Relaxed structures: RuCo3Si8

Hydrostatic pressure was applied to RuCo3Si8. The atoms and the lattice relaxed at each pressure.

RuCo3Si8 (Cmmm), unstable to distortion according to a learned potential, relaxed in r2SCAN (VASP):
{"group": "Cmmm", "cell": {"a": 7.573, "b": 10.983, "c": 3.778}, "sites": [["Co", "2d", 0, 0, 0.5], ["Co", "4e", 0.25, 0.25, 0], ["Ru", "2c", 0, 0.5, 0.5], ["Si", "4i", 0, 0.1247, 0], ["Si", "4i", 0, 0.3634, 0], ["Si", "8q", 0.2408, 0.1304, 0.5]]}

RuCo3Si8 (Cmmm), at 4 GPa, relaxed in r2SCAN (VASP):
{"group": "Cmmm", "cell": {"a": 7.524, "b": 10.914, "c": 3.751}, "sites": [["Co", "2d", 0, 0, 0.5], ["Co", "4e", 0.25, 0.25, 0], ["Ru", "2c", 0, 0.5, 0.5], ["Si", "4i", 0, 0.1247, 0], ["Si", "4i", 0, 0.3632, 0], ["Si", "8q", 0.2406, 0.1303, 0.5]]}

RuCo3Si8 (Cmmm), at 4 GPa, relaxed in PBEsol (VASP):
{"group": "Cmmm", "cell": {"a": 7.526, "b": 10.877, "c": 3.755}, "sites": [["Co", "2d", 0, 0, 0.5], ["Co", "4e", 0.25, 0.25, 0], ["Ru", "2c", 0, 0.5, 0.5], ["Si", "4i", 0, 0.1243, 0], ["Si", "4i", 0, 0.3638, 0], ["Si", "8q", 0.2407, 0.1301, 0.5]]}

RuCo3Si8 (Cmmm), at 8 GPa, relaxed in r2SCAN (VASP):
{"group": "Cmmm", "cell": {"a": 7.48, "b": 10.852, "c": 3.727}, "sites": [["Co", "2d", 0, 0, 0.5], ["Co", "4e", 0.25, 0.25, 0], ["Ru", "2c", 0, 0.5, 0.5], ["Si", "4i", 0, 0.1246, 0], ["Si", "4i", 0, 0.363, 0], ["Si", "8q", 0.2404, 0.1302, 0.5]]}

RuCo3Si8 (Cmmm), at 8 GPa, relaxed in PBEsol (VASP):
{"group": "Cmmm", "cell": {"a": 7.481, "b": 10.815, "c": 3.731}, "sites": [["Co", "2d", 0, 0, 0.5], ["Co", "4e", 0.25, 0.25, 0], ["Ru", "2c", 0, 0.5, 0.5], ["Si", "4i", 0, 0.1243, 0], ["Si", "4i", 0, 0.3636, 0], ["Si", "8q", 0.2405, 0.13, 0.5]]}

RuCo3Si8 (Cmmm), at 12 GPa, relaxed in r2SCAN (VASP):
{"group": "Cmmm", "cell": {"a": 7.439, "b": 10.793, "c": 3.706}, "sites": [["Co", "2d", 0, 0, 0.5], ["Co", "4e", 0.25, 0.25, 0], ["Ru", "2c", 0, 0.5, 0.5], ["Si", "4i", 0, 0.1245, 0], ["Si", "4i", 0, 0.3629, 0], ["Si", "8q", 0.2403, 0.1302, 0.5]]}

RuCo3Si8 (Cmmm), at 12 GPa, relaxed in PBEsol (VASP):
{"group": "Cmmm", "cell": {"a": 7.439, "b": 10.755, "c": 3.709}, "sites": [["Co", "2d", 0, 0, 0.5], ["Co", "4e", 0.25, 0.25, 0], ["Ru", "2c", 0, 0.5, 0.5], ["Si", "4i", 0, 0.1242, 0], ["Si", "4i", 0, 0.3635, 0], ["Si", "8q", 0.2404, 0.1299, 0.5]]}
